Relaxed structures: Al3In

Biaxial strain was applied to Al3In in the (001) plane. Positive strain is tensile. The atoms and the rest of the lattice relaxed, so that the only stress is the imposed one.

Al3In (I4/mmm), relaxed in RPBE (VASP):
{"group": "I4/mmm", "cell": {"a": 4.313, "c": 8.48}, "sites": [["Al", "2b", 0, 0, 0.5], ["Al", "4d", 0, 0.5, 0.25], ["In", "2a", 0, 0, 0]]}

Al3In (I4/mmm), relaxed in LDA (CP2K):
{"group": "I4/mmm", "cell": {"a": 4.193, "c": 8.254}, "sites": [["Al", "2b", 0, 0, 0.5], ["Al", "4d", 0, 0.5, 0.25], ["In", "2a", 0, 0, 0]]}

Al3In (I4/mmm), -2% biaxial strain in the (001) plane, relaxed in PBEsol (our DFT code) (doubtful: the k-mesh, or the interpolation on it, may be too coarse):
{"group": "I4/mmm", "cell": {"a": 4.146, "c": 8.632}, "sites": [["Al", "2b", 0, 0, 0.5], ["Al", "4d", 0, 0.5, 0.25], ["In", "2a", 0, 0, 0]]}

Al3In (I4/mmm), -2% biaxial strain in the (001) plane, relaxed in RPBE (VASP) (doubtful: the k-mesh, or the interpolation on it, may be too coarse):
{"group": "I4/mmm", "cell": {"a": 4.226, "c": 8.775}, "sites": [["Al", "2b", 0, 0, 0.5], ["Al", "4d", 0, 0.5, 0.25], ["In", "2a", 0, 0, 0]]}

Al3In (I4/mmm), -2% biaxial strain in the (001) plane, relaxed in LDA (CP2K) (doubtful: the k-mesh, or the interpolation on it, may be too coarse):
{"group": "I4/mmm", "cell": {"a": 4.109, "c": 8.557}, "sites": [["Al", "2b", 0, 0, 0.5], ["Al", "4d", 0, 0.5, 0.25], ["In", "2a", 0, 0, 0]]}

Al3In (I4/mmm), -1% biaxial strain in the (001) plane, relaxed in PBEsol (our DFT code) (doubtful: the k-mesh, or the interpolation on it, may be too coarse):
{"group": "I4/mmm", "cell": {"a": 4.189, "c": 8.435}, "sites": [["Al", "2b", 0, 0, 0.5], ["Al", "4d", 0, 0.5, 0.25], ["In", "2a", 0, 0, 0]]}

Al3In (I4/mmm), -1% biaxial strain in the (001) plane, relaxed in RPBE (VASP) (doubtful: the k-mesh, or the interpolation on it, may be too coarse):
{"group": "I4/mmm", "cell": {"a": 4.269, "c": 8.574}, "sites": [["Al", "2b", 0, 0, 0.5], ["Al", "4d", 0, 0.5, 0.25], ["In", "2a", 0, 0, 0]]}

Al3In (I4/mmm), -1% biaxial strain in the (001) plane, relaxed in LDA (CP2K) (doubtful: the k-mesh, or the interpolation on it, may be too coarse):
{"group": "I4/mmm", "cell": {"a": 4.151, "c": 8.362}, "sites": [["Al", "2b", 0, 0, 0.5], ["Al", "4d", 0, 0.5, 0.25], ["In", "2a", 0, 0, 0]]}

Al3In (I4/mmm), +1% biaxial strain in the (001) plane, relaxed in PBEsol (our DFT code) (doubtful: the k-mesh, or the interpolation on it, may be too coarse):
{"group": "I4/mmm", "cell": {"a": 4.273, "c": 8.197}, "sites": [["Al", "2b", 0, 0, 0.5], ["Al", "4d", 0, 0.5, 0.25], ["In", "2a", 0, 0, 0]]}

Al3In (I4/mmm), +1% biaxial strain in the (001) plane, relaxed in RPBE (VASP) (doubtful: the k-mesh, or the interpolation on it, may be too coarse):
{"group": "I4/mmm", "cell": {"a": 4.356, "c": 8.348}, "sites": [["Al", "2b", 0, 0, 0.5], ["Al", "4d", 0, 0.5, 0.25], ["In", "2a", 0, 0, 0]]}

Al3In (I4/mmm), +1% biaxial strain in the (001) plane, relaxed in LDA (CP2K) (doubtful: the k-mesh, or the interpolation on it, may be too coarse):
{"group": "I4/mmm", "cell": {"a": 4.235, "c": 8.126}, "sites": [["Al", "2b", 0, 0, 0.5], ["Al", "4d", 0, 0.5, 0.25], ["In", "2a", 0, 0, 0]]}

Al3In (I4/mmm), +2% biaxial strain in the (001) plane, relaxed in PBEsol (our DFT code) (doubtful: the k-mesh, or the interpolation on it, may be too coarse):
{"group": "I4/mmm", "cell": {"a": 4.315, "c": 8.113}, "sites": [["Al", "2b", 0, 0, 0.5], ["Al", "4d", 0, 0.5, 0.25], ["In", "2a", 0, 0, 0]]}

Al3In (I4/mmm), +2% biaxial strain in the (001) plane, relaxed in RPBE (VASP) (doubtful: the k-mesh, or the interpolation on it, may be too coarse):
{"group": "I4/mmm", "cell": {"a": 4.399, "c": 8.267}, "sites": [["Al", "2b", 0, 0, 0.5], ["Al", "4d", 0, 0.5, 0.25], ["In", "2a", 0, 0, 0]]}

Al3In (I4/mmm), +2% biaxial strain in the (001) plane, relaxed in r2SCAN (our DFT code) (doubtful: the k-mesh, or the interpolation on it, may be too coarse):
{"group": "I4/mmm", "cell": {"a": 4.294, "c": 8.134}, "sites": [["Al", "2b", 0, 0, 0.5], ["Al", "4d", 0, 0.5, 0.25], ["In", "2a", 0, 0, 0]]}

Al3In (I4/mmm), +2% biaxial strain in the (001) plane, relaxed in LDA (CP2K) (doubtful: the k-mesh, or the interpolation on it, may be too coarse):
{"group": "I4/mmm", "cell": {"a": 4.277, "c": 8.041}, "sites": [["Al", "2b", 0, 0, 0.5], ["Al", "4d", 0, 0.5, 0.25], ["In", "2a", 0, 0, 0]]}

Al3In (I4/mmm), +2% biaxial strain in the (001) plane, other dimensions held, relaxed in PBEsol (our DFT code):
{"group": "I4/mmm", "cell": {"a": 4.315, "c": 8.329}, "sites": [["Al", "2b", 0, 0, 0.5], ["Al", "4d", 0, 0.5, 0.25], ["In", "2a", 0, 0, 0]]}

Al3In (I4/mmm), +2% biaxial strain in the (001) plane, other dimensions held, relaxed in RPBE (VASP):
{"group": "I4/mmm", "cell": {"a": 4.399, "c": 8.48}, "sites": [["Al", "2b", 0, 0, 0.5], ["Al", "4d", 0, 0.5, 0.25], ["In", "2a", 0, 0, 0]]}

Al3In (I4/mmm), +2% biaxial strain in the (001) plane, other dimensions held, relaxed in LDA (CP2K):
{"group": "I4/mmm", "cell": {"a": 4.277, "c": 8.254}, "sites": [["Al", "2b", 0, 0, 0.5], ["Al", "4d", 0, 0.5, 0.25], ["In", "2a", 0, 0, 0]]}
